Computed properties of PtCo3Ti2Si2 (Pm)

This crystal was built from PtNi3Ge2Si2 (Pm; itself made from NiSi by substitution) by replacing Ni by Co, then replacing Ge by Ti.

Method
r2SCAN: meta-GGA DFT (VASP), gave the structure
PBEsol: plane-wave DFT (VASP), relaxed for itself
PET-OMat-S: machine-learned potential, relaxed for itself

Computing times, on virtual CPUs of a shared Intel Xeon server
Method | k-points | One run
r2SCAN (VASP) | 7×11×6 | not given
r2SCAN (GPAW) | 7×11×6 | 3.9 min on 8 CPUs
PBEsol (VASP) | 7×11×6 | not given
PET-OMat-S | n/a | under 1 s on 1 CPU
One run is the wall time to compute the 8-atom cell from scratch, at fixed geometry with those k-points, plus any analysis of its bands, orbitals and charges, which differs between methods.

The cell's proportions changed by 40% as it relaxed. The properties listed below are for a state with no moment on Co. The density of states is a broadened average over interpolated bands, and can be 20% or more from the value at the Fermi level itself.

Structure
The crystal is monoclinic (Pm). Its primitive cell in fractional coordinates:
a, b, c = 5.04, 3.9, 5.218 Å; α, β, γ = 90°, 94.24°, 90°
Si 0.1834 0 0.4054
Si 0.6163 0 0.1564
Co 0.5587 0 0.6826
Co 0.4286 0.5 0.3427
Co 0.0589 0 0.8216
Ti 0.858 0.5 0.5977
Ti 0.3741 0.5 0.8671
Pt 0.922 0.5 0.1265

Stability
At 0 K, PET-OMat-S finds a vibration that is very soft or unstable.

Properties
Property | Method and value
Formation energy (eV/atom) | r2SCAN gives −0.385, PBEsol gives −0.530, PET-OMat-S gives −0.466
Volume per atom (Å³) | r2SCAN gives 12.79, PBEsol gives 12.59, PET-OMat-S gives 13.12
Bulk modulus (GPa) | PET-OMat-S gives 159
Density of states at E_F (states/eV per atom) | r2SCAN gives 0.73, PBEsol gives 0.79

It has no band gap in r2SCAN, and the states at the Fermi level are mainly Co d and Ti d.